Relaxed structures: Ge2Si

In Ge2Si, one Si atom in 16 (site 1 of 4) was replaced by Al or P. All runs used one cell of 48 atoms, in which the atoms and the lattice relaxed.

Ge2Si (Pmm2), relaxed in LDA (GPAW):
{"group": "Pmm2", "cell": {"a": 3.924, "b": 3.933, "c": 16.626}, "sites": [["Ge", "1a", 0, 0, 0.9956], ["Ge", "1b", 0, 0.5, 0.2524], ["Ge", "1b", 0, 0.5, 0.5877], ["Ge", "1c", 0.5, 0, 0.0814], ["Ge", "1c", 0.5, 0, 0.4165], ["Ge", "1d", 0.5, 0.5, 0.1665], ["Ge", "1d", 0.5, 0.5, 0.502], ["Ge", "1d", 0.5, 0.5, 0.8313], ["Si", "1a", 0, 0, 0.3343], ["Si", "1a", 0, 0, 0.6699], ["Si", "1b", 0, 0.5, 0.9137], ["Si", "1c", 0.5, 0, 0.7487]]}

Ge2Si (Pmm2), relaxed in r2SCAN+rVV10 (our DFT code):
{"group": "Pmm2", "cell": {"a": 3.94, "b": 3.946, "c": 16.701}, "sites": [["Ge", "1a", 0, 0, 0.9956], ["Ge", "1b", 0, 0.5, 0.2524], ["Ge", "1b", 0, 0.5, 0.5876], ["Ge", "1c", 0.5, 0, 0.0814], ["Ge", "1c", 0.5, 0, 0.4163], ["Ge", "1d", 0.5, 0.5, 0.1666], ["Ge", "1d", 0.5, 0.5, 0.5019], ["Ge", "1d", 0.5, 0.5, 0.8314], ["Si", "1a", 0, 0, 0.3343], ["Si", "1a", 0, 0, 0.6698], ["Si", "1b", 0, 0.5, 0.9138], ["Si", "1c", 0.5, 0, 0.7488]]}

Al substituting for Si (site 1 of 4) in Ge2Si (Pmm2), 1 in 16, relaxed in r2SCAN (our DFT code):
{"group": "Fmm2", "cell": {"a": 7.895, "b": 15.832, "c": 33.668}, "sites": [["Al", "4a", 0, 0, 0.794], ["Ge", "4a", 0, 0, 0.1239], ["Ge", "4a", 0, 0, 0.4558], ["Ge", "4a", 0, 0, 0.6243], ["Ge", "4a", 0, 0, 0.9559], ["Ge", "8b", 0.25, 0.25, 0.2527], ["Ge", "8c", 0, 0.124, 0.9991], ["Ge", "8c", 0, 0.124, 0.3342], ["Ge", "8c", 0, 0.1248, 0.4988], ["Ge", "8c", 0, 0.1255, 0.6668], ["Ge", "8c", 0, 0.1266, 0.1657], ["Ge", "8c", 0, 0.1275, 0.8351], ["Ge", "8c", 0, 0.2491, 0.9568], ["Ge", "8c", 0, 0.2491, 0.623], ["Ge", "8d", 0.2471, 0, 0.2509], ["Ge", "16e", 0.2474, 0.1254, 0.2093], ["Ge", "16e", 0.2499, 0.1244, 0.5418], ["Si", "4a", 0, 0, 0.2927], ["Si", "8b", 0.25, 0.25, 0.0821], ["Si", "8b", 0.25, 0.25, 0.4159], ["Si", "8c", 0, 0.2492, 0.2939], ["Si", "8d", 0.2493, 0, 0.5829], ["Si", "8d", 0.2498, 0, 0.9146], ["Si", "16e", 0.2497, 0.1263, 0.876]]}

Al substituting for Si (site 1 of 4) in Ge2Si (Pmm2), 1 in 16, relaxed in PBEsol (our DFT code):
{"group": "Fmm2", "cell": {"a": 7.891, "b": 15.822, "c": 33.635}, "sites": [["Al", "4a", 0, 0, 0.7941], ["Ge", "4a", 0, 0, 0.1239], ["Ge", "4a", 0, 0, 0.4557], ["Ge", "4a", 0, 0, 0.6244], ["Ge", "4a", 0, 0, 0.9556], ["Ge", "8b", 0.25, 0.25, 0.2528], ["Ge", "8c", 0, 0.1238, 0.999], ["Ge", "8c", 0, 0.1239, 0.3343], ["Ge", "8c", 0, 0.1248, 0.4987], ["Ge", "8c", 0, 0.1256, 0.6669], ["Ge", "8c", 0, 0.1268, 0.1656], ["Ge", "8c", 0, 0.1276, 0.8352], ["Ge", "8c", 0, 0.2489, 0.9567], ["Ge", "8c", 0, 0.2489, 0.6229], ["Ge", "8d", 0.2472, 0, 0.251], ["Ge", "16e", 0.2472, 0.1255, 0.2094], ["Ge", "16e", 0.2498, 0.1243, 0.5418], ["Si", "4a", 0, 0, 0.2928], ["Si", "8b", 0.25, 0.25, 0.082], ["Si", "8b", 0.25, 0.25, 0.4159], ["Si", "8c", 0, 0.2491, 0.294], ["Si", "8d", 0.2492, 0, 0.583], ["Si", "8d", 0.2499, 0, 0.9144], ["Si", "16e", 0.2499, 0.1264, 0.876]]}

Al substituting for Si (site 1 of 4) in Ge2Si (Pmm2), 1 in 16, relaxed in r2SCAN+rVV10 (our DFT code):
{"group": "Fmm2", "cell": {"a": 7.873, "b": 15.788, "c": 33.575}, "sites": [["Al", "4a", 0, 0, 0.7939], ["Ge", "4a", 0, 0, 0.124], ["Ge", "4a", 0, 0, 0.4559], ["Ge", "4a", 0, 0, 0.6244], ["Ge", "4a", 0, 0, 0.9559], ["Ge", "8b", 0.25, 0.25, 0.2526], ["Ge", "8c", 0, 0.1239, 0.9991], ["Ge", "8c", 0, 0.124, 0.3342], ["Ge", "8c", 0, 0.1248, 0.4988], ["Ge", "8c", 0, 0.1255, 0.6668], ["Ge", "8c", 0, 0.1267, 0.1657], ["Ge", "8c", 0, 0.1276, 0.8351], ["Ge", "8c", 0, 0.249, 0.623], ["Ge", "8c", 0, 0.249, 0.9569], ["Ge", "8d", 0.2471, 0, 0.2508], ["Ge", "16e", 0.2474, 0.1255, 0.2092], ["Ge", "16e", 0.2499, 0.1244, 0.5418], ["Si", "4a", 0, 0, 0.2927], ["Si", "8b", 0.25, 0.25, 0.0821], ["Si", "8b", 0.25, 0.25, 0.416], ["Si", "8c", 0, 0.2492, 0.2939], ["Si", "8d", 0.2493, 0, 0.583], ["Si", "8d", 0.2498, 0, 0.9146], ["Si", "16e", 0.2498, 0.1263, 0.876]]}

P substituting for Si (site 1 of 4) in Ge2Si (Pmm2), 1 in 16, relaxed in r2SCAN (our DFT code):
{"group": "Fmm2", "cell": {"a": 7.954, "b": 15.793, "c": 33.328}, "sites": [["Ge", "4a", 0, 0, 0.1236], ["Ge", "4a", 0, 0, 0.4562], ["Ge", "4a", 0, 0, 0.6234], ["Ge", "4a", 0, 0, 0.9559], ["Ge", "8b", 0.25, 0.25, 0.2524], ["Ge", "8c", 0, 0.1241, 0.1673], ["Ge", "8c", 0, 0.1245, 0.6668], ["Ge", "8c", 0, 0.1252, 0.8346], ["Ge", "8c", 0, 0.1254, 0.499], ["Ge", "8c", 0, 0.1255, 0.9987], ["Ge", "8c", 0, 0.1257, 0.3346], ["Ge", "8c", 0, 0.2495, 0.4553], ["Ge", "8c", 0, 0.2497, 0.1241], ["Ge", "8d", 0.245, 0, 0.253], ["Ge", "16e", 0.2491, 0.1248, 0.7097], ["Ge", "16e", 0.2497, 0.1254, 0.0416], ["P", "4a", 0, 0, 0.7929], ["Si", "4a", 0, 0, 0.2942], ["Si", "8b", 0.25, 0.25, 0.0831], ["Si", "8b", 0.25, 0.25, 0.4143], ["Si", "8c", 0, 0.2497, 0.7928], ["Si", "8d", 0.2494, 0, 0.4152], ["Si", "8d", 0.2497, 0, 0.0826], ["Si", "16e", 0.2492, 0.124, 0.3753]]}

P substituting for Si (site 1 of 4) in Ge2Si (Pmm2), 1 in 16, relaxed in PBEsol (our DFT code):
{"group": "Fmm2", "cell": {"a": 7.953, "b": 15.781, "c": 33.281}, "sites": [["Ge", "4a", 0, 0, 0.0438], ["Ge", "4a", 0, 0, 0.3765], ["Ge", "4a", 0, 0, 0.5443], ["Ge", "4a", 0, 0, 0.8768], ["Ge", "8b", 0.25, 0.25, 0.2475], ["Ge", "8c", 0, 0.1239, 0.3326], ["Ge", "8c", 0, 0.1245, 0.8332], ["Ge", "8c", 0, 0.125, 0.6653], ["Ge", "8c", 0, 0.1255, 0.0011], ["Ge", "8c", 0, 0.1257, 0.5015], ["Ge", "8c", 0, 0.1258, 0.1653], ["Ge", "8c", 0, 0.2494, 0.045], ["Ge", "8c", 0, 0.2496, 0.376], ["Ge", "8d", 0.2456, 0, 0.2468], ["Ge", "16e", 0.2489, 0.1247, 0.7903], ["Ge", "16e", 0.2496, 0.1255, 0.4584], ["P", "4a", 0, 0, 0.707], ["Si", "4a", 0, 0, 0.2056], ["Si", "8b", 0.25, 0.25, 0.0859], ["Si", "8b", 0.25, 0.25, 0.4168], ["Si", "8c", 0, 0.2497, 0.7071], ["Si", "8d", 0.2493, 0, 0.0848], ["Si", "8d", 0.2495, 0, 0.4175], ["Si", "16e", 0.2493, 0.1239, 0.1246]]}

P substituting for Si (site 1 of 4) in Ge2Si (Pmm2), 1 in 16, relaxed in LDA (GPAW):
{"group": "Fmm2", "cell": {"a": 7.906, "b": 15.685, "c": 33.069}, "sites": [["Ge", "4a", 0, 0, 0.0437], ["Ge", "4a", 0, 0, 0.3764], ["Ge", "4a", 0, 0, 0.5441], ["Ge", "4a", 0, 0, 0.8767], ["Ge", "8b", 0.25, 0.25, 0.2477], ["Ge", "8c", 0, 0.1239, 0.3326], ["Ge", "8c", 0, 0.1245, 0.8332], ["Ge", "8c", 0, 0.125, 0.6654], ["Ge", "8c", 0, 0.1254, 0.001], ["Ge", "8c", 0, 0.1257, 0.5014], ["Ge", "8c", 0, 0.1258, 0.1653], ["Ge", "8c", 0, 0.2494, 0.0448], ["Ge", "8c", 0, 0.2495, 0.3758], ["Ge", "8d", 0.2457, 0, 0.247], ["Ge", "16e", 0.2488, 0.1247, 0.7904], ["Ge", "16e", 0.2496, 0.1255, 0.4585], ["P", "4a", 0, 0, 0.7071], ["Si", "4a", 0, 0, 0.2058], ["Si", "8b", 0.25, 0.25, 0.0858], ["Si", "8b", 0.25, 0.25, 0.4168], ["Si", "8c", 0, 0.2497, 0.7072], ["Si", "8d", 0.2494, 0, 0.0847], ["Si", "8d", 0.2495, 0, 0.4174], ["Si", "16e", 0.2493, 0.1239, 0.1246]]}

P substituting for Si (site 1 of 4) in Ge2Si (Pmm2), 1 in 16, relaxed in r2SCAN+rVV10 (our DFT code):
{"group": "Fmm2", "cell": {"a": 7.925, "b": 15.751, "c": 33.225}, "sites": [["Ge", "4a", 0, 0, 0.1237], ["Ge", "4a", 0, 0, 0.4563], ["Ge", "4a", 0, 0, 0.6234], ["Ge", "4a", 0, 0, 0.956], ["Ge", "8b", 0.25, 0.25, 0.2523], ["Ge", "8c", 0, 0.124, 0.1673], ["Ge", "8c", 0, 0.1245, 0.6668], ["Ge", "8c", 0, 0.1251, 0.8345], ["Ge", "8c", 0, 0.1254, 0.499], ["Ge", "8c", 0, 0.1256, 0.9987], ["Ge", "8c", 0, 0.1257, 0.3346], ["Ge", "8c", 0, 0.2495, 0.4553], ["Ge", "8c", 0, 0.2497, 0.1241], ["Ge", "8d", 0.2451, 0, 0.2529], ["Ge", "16e", 0.249, 0.1248, 0.7096], ["Ge", "16e", 0.2497, 0.1254, 0.0416], ["P", "4a", 0, 0, 0.7929], ["Si", "4a", 0, 0, 0.2941], ["Si", "8b", 0.25, 0.25, 0.0832], ["Si", "8b", 0.25, 0.25, 0.4143], ["Si", "8c", 0, 0.2497, 0.7927], ["Si", "8d", 0.2494, 0, 0.4153], ["Si", "8d", 0.2496, 0, 0.0826], ["Si", "16e", 0.2493, 0.124, 0.3753]]}
